Relaxed structures: ThNi

Films of ThNi with (100) faces were cut to different thicknesses. Each has the bulk's composition, and bare surfaces. The in-plane lattice was held at the bulk's, and all atoms relaxed.

The (100) surface of ThNi (Pnma), 6.9 Å film, relaxed in r2SCAN:
8
Lattice="4.2342 0 0 0 5.7478 0 0 0 18.9657" pbc="T T F"
Th 3.176 1.307 6.573
Ni 3.176 4.494 7.585
Ni 1.059 0.354 7.845
Th 1.059 3.215 8.891
Th 3.176 0.341 10.075
Ni 3.176 3.228 11.12
Ni 1.059 1.62 11.381
Th 1.059 4.181 12.392

The (100) surface of ThNi (Pnma), 6.9 Å film, relaxed in PBEsol:
8
Lattice="4.1658 0 0 0 5.6859 0 0 0 18.9657" pbc="T T F"
Th 3.124 1.366 6.613
Ni 3.124 4.427 7.574
Ni 1.041 0.319 7.856
Th 1.041 3.156 8.921
Th 3.124 0.313 10.045
Ni 3.124 3.162 11.109
Ni 1.041 1.584 11.392
Th 1.041 4.209 12.352

The (100) surface of ThNi (Pnma), 13.9 Å film, relaxed in r2SCAN:
16
Lattice="4.2342 0 0 0 5.7478 0 0 0 25.9057" pbc="T T F"
Th 3.176 1.174 6.532
Ni 3.176 4.401 7.558
Ni 1.059 0.257 7.851
Th 1.059 3.107 8.873
Th 3.176 0.257 9.97
Ni 3.176 3.054 10.972
Ni 1.059 1.457 11.51
Th 1.059 4.266 12.442
Th 3.176 1.482 13.464
Ni 3.176 4.29 14.396
Ni 1.059 2.693 14.933
Th 1.059 5.491 15.935
Th 3.176 2.641 17.033
Ni 3.176 5.491 18.054
Ni 1.059 1.346 18.348
Th 1.059 4.574 19.373

The (100) surface of ThNi (Pnma), 13.9 Å film, relaxed in PBEsol:
16
Lattice="4.1658 0 0 0 5.6859 0 0 0 25.9057" pbc="T T F"
Th 3.124 1.261 6.635
Ni 3.124 4.353 7.606
Ni 1.041 0.244 7.902
Th 1.041 3.063 8.966
Th 3.124 0.217 10.016
Ni 3.124 3.002 11.016
Ni 1.041 1.534 11.5
Th 1.041 4.285 12.451
Th 3.124 1.401 13.455
Ni 3.124 4.152 14.406
Ni 1.041 2.683 14.889
Th 1.041 5.468 15.89
Th 3.124 2.623 16.939
Ni 3.124 5.442 18.004
Ni 1.041 1.333 18.3
Th 1.041 4.424 19.27

The (100) surface of ThNi (Pnma), 20.8 Å film, relaxed in r2SCAN:
24
Lattice="4.2342 0 0 0 5.7478 0 0 0 32.8456" pbc="T T F"
Th 3.176 1.224 6.467
Ni 3.176 4.447 7.496
Ni 1.059 0.31 7.792
Th 1.059 3.156 8.811
Th 3.176 0.302 9.902
Ni 3.176 3.103 10.909
Ni 1.059 1.491 11.452
Th 1.059 4.303 12.396
Th 3.176 1.521 13.394
Ni 3.176 4.32 14.345
Ni 1.059 2.696 14.932
Th 1.059 5.487 15.927
Th 3.176 2.613 16.918
Ni 3.176 5.569 17.913
Ni 1.059 1.447 18.501
Th 1.059 4.395 19.452
Th 3.176 1.429 20.45
Ni 3.176 4.365 21.393
Ni 1.059 0.229 21.937
Th 1.059 3.176 22.944
Th 3.176 0.282 24.034
Ni 3.176 3.184 25.053
Ni 1.059 1.573 25.349
Th 1.059 4.098 26.378

The (100) surface of ThNi (Pnma), 20.8 Å film, relaxed in PBEsol:
24
Lattice="4.1658 0 0 0 5.6859 0 0 0 32.8456" pbc="T T F"
Th 3.124 1.298 6.64
Ni 3.124 4.393 7.612
Ni 1.041 0.292 7.911
Th 1.041 3.112 8.977
Th 3.124 0.255 10.022
Ni 3.124 3.047 11.019
Ni 1.041 1.599 11.501
Th 1.041 4.342 12.457
Th 3.124 1.434 13.446
Ni 3.124 4.143 14.418
Ni 1.041 2.657 14.928
Th 1.041 5.439 15.933
Th 3.124 2.597 16.913
Ni 3.124 5.5 17.917
Ni 1.041 1.3 18.428
Th 1.041 4.277 19.4
Th 3.124 1.499 20.388
Ni 3.124 4.442 21.344
Ni 1.041 0.204 21.827
Th 1.041 3.098 22.823
Th 3.124 0.269 23.869
Ni 3.124 3.135 24.935
Ni 1.041 1.55 25.233
Th 1.041 4.141 26.205
